MgFe2P (Pnma)

The starting structure is that of MgNi2P (Pnma), with Ni replaced by Fe.

VASP relaxed the atoms and the lattice in PBE, with PBE PAW potentials (Mg, P, Fe_pv), a 520 eV cutoff, Gaussian smearing of 0.1 eV and 4×4×6 k-points along the computed cell's own vectors. The spins are collinear and spin–orbit coupling is left out, so no moment has an orbital part. An atom's moment is the part within a sphere round it, so the atoms' moments needn't add up to the cell's. In a test, such moments on V to Ni lay typically 0.2 to 0.4 μB from measured ordered moments. In a test, a search of spin orders like the one below ended with antiparallel spins for three in four known antiferromagnets, and with parallel ones for seven in eight ferromagnets.

Computing times, on virtual CPUs of a shared Intel Xeon server
Method | k-points | Work | Runs | Total CPU time
PBE (VASP) | 4×4×6 | 1 cell of 16 atoms, relaxed | 4 | 8.1 h
A total includes any relaxation, mostly from another method's geometry, and further runs for band edges, spin states, other properties or references, whose cells and meshes can differ.

The PBE formation energy is against the pure elements, each relaxed by the same method, and has no fitted corrections. In a test on known compounds, such values lay typically 0.05 eV per atom from measured enthalpies, and over 0.18 in one case of ten. It doesn't show whether the crystal is stable against other compounds.

The crystal is orthorhombic, Pnma (No. 62), with a = 6.587 Å, b = 6.497 Å, c = 4.879 Å. These and the sites are of the conventional cell, and the computed one has 16 atoms.

Element | Site | Position | Spin moment in PBE (μB)
Mg | 4c | 0.0203, 3/4, 0.3850 | −0.03
P | 4c | 0.1244, 1/4, 0.1122 | −0.06
Fe | 8d | 0.3276, 0.0579, 0.4016 | 1.79

Net spin moment of the 16-atom cell: PBE gives 13.62 μB
Formation energy: PBE gives −0.328 eV/atom
Volume: PBE gives 13.05 Å³ per atom

In PBE the state given has parallel spins, and no gap or one of under 0.1 eV. Its spins started with sizes of 3 μB on Fe. The crystal was first relaxed from a start with parallel spins, and two other patterns of signs were then tried at that geometry. The first state is the one given. The nearest other had antiparallel spins that cancel, and lay 229 meV per atom of Fe above it. An order that wasn't tried may lie lower. The relaxation kept the symmetry of the atoms and their starting spins. Any distortions of under 0.02 Å were then averaged out.